Relaxed structures: PtS2

In PtS2, a fraction x of the S atoms was replaced by Se. Every composition used one cell of 12 atoms with 8 of these sites, and the atoms and the lattice relaxed.

PtS2 (P-3m1), relaxed in r2SCAN+D3(BJ) (VASP):
{"group": "P-3m1", "cell": {"a": 3.552, "c": 5.08}, "sites": [["Pt", "1a", 0, 0, 0], ["S", "2d", "1/3", "2/3", 0.2405]]}

PtS2 (P-3m1), relaxed in SCAN+rVV10 (VASP):
{"group": "P-3m1", "cell": {"a": 3.528, "c": 5.256}, "sites": [["Pt", "1a", 0, 0, 0], ["S", "2d", "1/3", "2/3", 0.2313]]}

Pt2SeS3 (P-3m1), relaxed in r2SCAN+D3(BJ) (VASP):
{"group": "P-3m1", "cell": {"a": 7.178, "c": 5.176}, "sites": [["Pt", "1a", 0, 0, 0], ["Pt", "3e", 0, 0.5, 0], ["S", "6i", 0.1674, 0.3348, 0.2297], ["Se", "2d", "1/3", "2/3", 0.7275]]}

Pt2SeS3 (P-3m1), relaxed in rev-vdW-DF2 (VASP):
{"group": "P-3m1", "cell": {"a": 7.256, "c": 4.971}, "sites": [["Pt", "1a", 0, 0, 0], ["Pt", "3e", 0, 0.5, 0], ["S", "6i", 0.1676, 0.3353, 0.2385], ["Se", "2d", "1/3", "2/3", 0.7145]]}

Pt2SeS3 (P-3m1), relaxed in SCAN+rVV10 (VASP):
{"group": "P-3m1", "cell": {"a": 7.141, "c": 5.241}, "sites": [["Pt", "1a", 0, 0, 0], ["Pt", "3e", 0, 0.5, 0], ["S", "6i", 0.1674, 0.3348, 0.7746], ["Se", "2d", "1/3", "2/3", 0.2663]]}

PtSeS (P3m1), relaxed in r2SCAN+D3(BJ) (VASP):
{"group": "P3m1", "cell": {"a": 3.642, "c": 5.13}, "sites": [["Pt", "1b", "1/3", "2/3", 0.0082], ["S", "1a", 0, 0, 0.2415], ["Se", "1c", "2/3", "1/3", 0.7503]]}

PtSeS (P3m1), relaxed in SCAN+rVV10 (VASP):
{"group": "P3m1", "cell": {"a": 3.617, "c": 5.302}, "sites": [["Pt", "1c", "2/3", "1/3", 0.9925], ["S", "1a", 0, 0, 0.7676], ["Se", "1b", "1/3", "2/3", 0.2399]]}

Pt2Se3S (P-3m1), relaxed in r2SCAN+D3(BJ) (VASP):
{"group": "P-3m1", "cell": {"a": 7.357, "c": 5.247}, "sites": [["Pt", "1a", 0, 0, 0], ["Pt", "3e", 0, 0.5, 0], ["S", "2d", "1/3", "2/3", 0.7876], ["Se", "6i", 0.166, 0.332, 0.2549]]}

Pt2Se3S (P-3m1), relaxed in rev-vdW-DF2 (VASP):
{"group": "P-3m1", "cell": {"a": 7.456, "c": 5.001}, "sites": [["Pt", "1a", 0, 0, 0], ["Pt", "3e", 0, 0.5, 0], ["S", "2d", "1/3", "2/3", 0.7798], ["Se", "6i", 0.1657, 0.3314, 0.2677]]}

Pt2Se3S (P-3m1), relaxed in SCAN+rVV10 (VASP):
{"group": "P-3m1", "cell": {"a": 7.308, "c": 5.388}, "sites": [["Pt", "1a", 0, 0, 0], ["Pt", "3e", 0, 0.5, 0], ["S", "2d", "1/3", "2/3", 0.2057], ["Se", "6i", 0.1659, 0.3319, 0.7538]]}

PtSe2 (P-3m1), relaxed in r2SCAN+D3(BJ) (VASP):
{"group": "P-3m1", "cell": {"a": 3.734, "c": 5.189}, "sites": [["Pt", "1a", 0, 0, 0], ["Se", "2d", "1/3", "2/3", 0.7506]]}

PtSe2 (P-3m1), relaxed in SCAN+rVV10 (VASP):
{"group": "P-3m1", "cell": {"a": 3.703, "c": 5.4}, "sites": [["Pt", "1a", 0, 0, 0], ["Se", "2d", "1/3", "2/3", 0.7618]]}
